Relaxed structures: PdCoO2

The amount of Nb in PdCoO2 was varied, by putting it in place of one Co atom in cells of 28 and 16 atoms. In each cell the atoms and the lattice relaxed.

PdCoO2 (R-3m), relaxed in PBEsol:
{"group": "R-3m", "cell": {"a": 2.815, "c": 17.632}, "sites": [["Co", "3a", 0, 0, 0], ["O", "6c", 0, 0, 0.3874], ["Pd", "3b", 0, 0, 0.5]]}

Nb substituting for Co in PdCoO2 (R-3m), 14.3% Nb, relaxed in PBEsol:
{"group": "R3", "cell": {"a": 7.478, "c": 18.073}, "sites": [["Co", "9b", 0.0465, 0.8102, 0.6664], ["Co", "9b", 0.1435, 0.4304, 0.0006], ["Nb", "3a", 0, 0, 0.0004], ["O", "3a", 0, 0, 0.3878], ["O", "3a", 0, 0, 0.6124], ["O", "9b", 0.0476, 0.8106, 0.2808], ["O", "9b", 0.0489, 0.8007, 0.0596], ["O", "9b", 0.1344, 0.4189, 0.6074], ["O", "9b", 0.1439, 0.4297, 0.3862], ["Pd", "3a", 0, 0, 0.5001], ["Pd", "9b", 0.048, 0.8064, 0.1704], ["Pd", "9b", 0.1398, 0.4251, 0.4965]]}

Nb substituting for Co in PdCoO2 (R-3m), 25% Nb, spin-polarized, relaxed in PBEsol:
{"group": "R3m", "cell": {"a": 5.742, "c": 18.059}, "sites": [["Co", "9b", 0.167, 0.3341, 0.3378], ["Nb", "3a", 0, 0, 0.9859], ["O", "3a", 0, 0, 0.3918], ["O", "3a", 0, 0, 0.6161], ["O", "9b", 0.0037, 0.5018, 0.3908], ["O", "9b", 0.1819, 0.3637, 0.9462], ["Pd", "3a", 0, 0, 0.5035], ["Pd", "9b", 0.1683, 0.3366, 0.8351]]}
